Relaxed structures: CoSi2

In CoSi2, one Co atom in 8 was replaced by Ni, Cu or Zn. All runs used one cell of 24 atoms, in which the atoms and the lattice relaxed.

Ni substituting for Co in CoSi2 (Fm-3m), 1 in 8, relaxed in LDA (VASP):
{"group": "Fm-3m", "cell": {"a": 10.582}, "sites": [["Co", "4b", 0, 0, 0.5], ["Co", "24d", 0, 0.25, 0.25], ["Ni", "4a", 0, 0, 0], ["Si", "32f", 0.1247, 0.1247, 0.3753], ["Si", "32f", 0.1263, 0.1263, 0.1263]]}

Cu substituting for Co in CoSi2 (Fm-3m), 1 in 8, relaxed in LDA (VASP):
{"group": "Fm-3m", "cell": {"a": 10.61}, "sites": [["Co", "4b", 0, 0, 0.5], ["Co", "24d", 0, 0.25, 0.25], ["Cu", "4a", 0, 0, 0], ["Si", "32f", 0.1242, 0.1242, 0.3758], ["Si", "32f", 0.1287, 0.1287, 0.1287]]}

Zn substituting for Co in CoSi2 (Fm-3m), 1 in 8, relaxed in LDA (VASP):
{"group": "Fm-3m", "cell": {"a": 10.657}, "sites": [["Co", "4b", 0, 0, 0.5], ["Co", "24d", 0, 0.25, 0.25], ["Si", "32f", 0.1236, 0.1236, 0.3764], ["Si", "32f", 0.1317, 0.1317, 0.1317], ["Zn", "4a", 0, 0, 0]]}
